Relaxed structures: K3NaAu8

In K3NaAu8, every Au atom was replaced by Ag, Hg or Pb. Each began in the structure of K3NaAu8, and the atoms and the lattice relaxed within its symmetry.

K3NaAu8 (P3m1), relaxed in PBE (GPAW):
{"group": "P3m1", "cell": {"a": 5.745, "c": 9.735}, "sites": [["Au", "1a", 0, 0, 0.0003], ["Au", "1a", 0, 0, 0.5007], ["Au", "3d", 0.1683, 0.3365, 0.2552], ["Au", "3d", 0.3357, 0.1679, 0.7442], ["K", "1b", "1/3", "2/3", 0.9344], ["K", "1c", "2/3", "1/3", 0.0622], ["K", "1c", "2/3", "1/3", 0.4397], ["Na", "1b", "1/3", "2/3", 0.5646]]}

K3NaPb8 (P3m1), held on the lattice of K3NaAu8, relaxed in PBE (GPAW):
{"group": "P3m1", "cell": {"a": 5.745, "c": 9.736}, "sites": [["K", "1b", "1/3", "2/3", 0.9364], ["K", "1c", "2/3", "1/3", 0.0636], ["K", "1c", "2/3", "1/3", 0.4372], ["Na", "1b", "1/3", "2/3", 0.5652], ["Pb", "1a", 0, 0, 0.4999], ["Pb", "1a", 0, 0, 0.9995], ["Pb", "3d", 0.1708, 0.3416, 0.252], ["Pb", "3d", 0.341, 0.1705, 0.7474]]}
